Cs2RbKCd4Sb2As2 (P1)

Cs2RbKCd4Sb2As2 was modelled from CsRbCd2Sb2 (P4mm) by replacing 50% of the Sb by As in an ordered pattern, then rearranging the As and Sb atoms into a pattern of space group P1, then replacing 50% of the Rb by K in an ordered pattern.

Method
The geometry is from HSE06 (our DFT code, 420 eV cutoff). Values from r2SCAN (our DFT code) follow a separate relaxation.

Computing times, on virtual CPUs of a shared AMD EPYC server
Method | k-points | One run
HSE06 (our DFT code) | 3×3×3 | 2.7 min on 12 CPUs
r2SCAN (our DFT code) | 4×4×4 | 3.3 min on 12 CPUs
One run is the wall time to compute the 24-atom cell from scratch, at fixed geometry with those k-points, plus any analysis of its bands, orbitals and charges, which differs between methods. Semilocal runs correct the energies, forces and stresses of HSE06 (our DFT code) for a coarse k-mesh, and a single run's time leaves them out.

Spin-orbit coupling is left out of the properties listed below, though the crystal holds Sb.

Structure
The crystal is triclinic (P1). Its primitive cell in POSCAR format:
Cs2RbKCd4Sb2As2
1.0
9.5421 -0.0269 -0.0056
0.0027 9.5421 -0.005
-0.0063 -4.7755 8.8368
Rb K Cd As Sb Cs
2 2 8 4 4 4
Direct
0.7448 0.9149 0.3191
0.2549 0.4046 0.3215
0.7454 0.4239 0.3581
0.2542 0.9263 0.3435
0.2513 0.3278 0.6515
0.7432 0.8329 0.6509
0.7482 0.3193 0.6517
0.2579 0.8228 0.6511
0.0035 0.57 0.6533
0.5055 0.0753 0.6496
0.9933 0.0811 0.65
0.4969 0.5758 0.6525
0.9996 0.2356 0.4705
0.5004 0.7333 0.4685
0.4997 0.2355 0.4704
0.7489 0.1642 0.8275
0.0005 0.7272 0.4562
0.2511 0.6766 0.8528
0.7495 0.6714 0.8412
0.2505 0.17 0.8405
0.9924 0.0157 0.014
0.508 0.5019 0.0197
0.5082 0.0171 0.0165
0.9923 0.4976 0.0114

Properties
Property | HSE06 | r2SCAN
Band gap (eV) | 0.56 | 0.25
Formation energy (eV/atom) | −0.473 | −0.522
Volume per atom (Å³) | 33.52 | 33.28

Local-orbital LDA in the program CP2K disagrees on the band gap, giving 0.00 eV. vdW-DF2 typically makes a semiconductor's gap 1.0 eV too narrow. VdW-DF2 in the program VASP disagrees on the band gap, giving 0.00 eV.